Relaxed structures: C

Shear strain was applied to pure C between [110] and [001]. The strain is the decrease of the right angle between them, in hundredths of a radian. Only the atoms relaxed in the strained cells.

C (Fd-3m), relaxed in LDA (SIESTA):
{"group": "Fd-3m", "origin": 2, "cell": {"a": 3.546}, "sites": [["C", "8a", 0.125, 0.125, 0.125]]}

C (Fd-3m), +1.5% shear strain between [110] and [001], relaxed in r2SCAN (VASP):
{"group": "C2/m", "cell": {"a": 4.333, "b": 2.52, "c": 2.52, "beta": 124.69}, "sites": [["C", "4i", 0.125, 0, 0.3748]]}

C (Fd-3m), +1.5% shear strain between [110] and [001], relaxed in PBEsol (VASP):
{"group": "C2/m", "cell": {"a": 4.325, "b": 2.515, "c": 2.515, "beta": 124.69}, "sites": [["C", "4i", 0.125, 0, 0.3747]]}

C (Fd-3m), +1.5% shear strain between [110] and [001], relaxed in LDA (SIESTA):
{"group": "C2/m", "cell": {"a": 4.312, "b": 2.507, "c": 2.507, "beta": 124.69}, "sites": [["C", "4i", 0.125, 0, 0.3746]]}

C (Fd-3m), +3% shear strain between [110] and [001], relaxed in r2SCAN (VASP):
{"group": "C2/m", "cell": {"a": 4.302, "b": 2.52, "c": 2.52, "beta": 124.11}, "sites": [["C", "4i", 0.1251, 0, 0.3747]]}

C (Fd-3m), +3% shear strain between [110] and [001], relaxed in PBEsol (VASP):
{"group": "C2/m", "cell": {"a": 4.295, "b": 2.515, "c": 2.515, "beta": 124.11}, "sites": [["C", "4i", 0.1251, 0, 0.3745]]}

C (Fd-3m), +3% shear strain between [110] and [001], relaxed in LDA (SIESTA):
{"group": "C2/m", "cell": {"a": 4.281, "b": 2.507, "c": 2.507, "beta": 124.11}, "sites": [["C", "4i", 0.1251, 0, 0.3742]]}

C (Fd-3m), +4.5% shear strain between [110] and [001], relaxed in r2SCAN (VASP):
{"group": "C2/m", "cell": {"a": 4.272, "b": 2.52, "c": 2.52, "beta": 123.54}, "sites": [["C", "4i", 0.1253, 0, 0.3747]]}

C (Fd-3m), +4.5% shear strain between [110] and [001], relaxed in PBEsol (VASP):
{"group": "C2/m", "cell": {"a": 4.264, "b": 2.515, "c": 2.516, "beta": 123.54}, "sites": [["C", "4i", 0.1253, 0, 0.3743]]}

C (Fd-3m), +4.5% shear strain between [110] and [001], relaxed in LDA (SIESTA):
{"group": "C2/m", "cell": {"a": 4.25, "b": 2.507, "c": 2.508, "beta": 123.54}, "sites": [["C", "4i", 0.1252, 0, 0.3739]]}
